Computed properties of BaAu2ZrSe4 (Imm2)

BaAu2ZrSe4 was derived from SrAu2ZrSe4 (Imm2; itself made from GdAgSe2 by substitution) by replacing Sr by Pb, then replacing Pb by Ba.

GPAW relaxed the cell in PBE, with GPAW's PBE PAW data sets, plane waves to 550 eV, Gaussian smearing of 0.1 eV. A copy was also relaxed with the machine-learned potential MACE-MPA-0.

Computing times, on virtual CPUs of a shared server
Method | k-points | One run
PBE (GPAW) | 9×9×9 | 6.3 min on 8 CPUs
r2SCAN (VASP) | 9×9×9 | not given
MACE-MPA-0 | n/a | under 1 s on 1 CPU
One run is the wall time to compute the 8-atom cell from scratch, at fixed geometry with those k-points, plus any analysis of its bands, orbitals and charges, which differs between methods.

The cell's proportions changed by 29% as it relaxed. A machine-learned potential finds that this structure, once disturbed, distorts and gains at least 91 meV per atom. The density of states is a broadened average over interpolated bands, and can be 20% or more from the value at the Fermi level itself.

Method | Formation energy (eV/atom) | Volume per atom (Å³) | Density of states at E_F (states/eV per atom)
PBE | −0.787 | 31.81 | 0.20
MACE-MPA-0 | −0.786 | 31.68 | n/a

It has no band gap in PBE.

At 0 K, MACE-MPA-0 finds it unstable, with imaginary vibration at the zone centre (down to 71i cm⁻¹).

The crystal is orthorhombic (Imm2). Its primitive cell in POSCAR format:
BaAu2ZrSe4
1.0
-2.7013 2.6067 9.0363
2.7013 -2.6067 9.0363
2.7013 2.6067 -9.0363
Se Ba Zr Au
4 1 1 2
Direct
0.0934 0.0934 0
0.2587 0.7587 0.5
0.4034 0.4034 0
0.7605 0.2605 0.5
0.4949 0.9949 0.5
0.2312 0.2312 0
0.7455 0.7455 0
0.9325 0.4325 0.5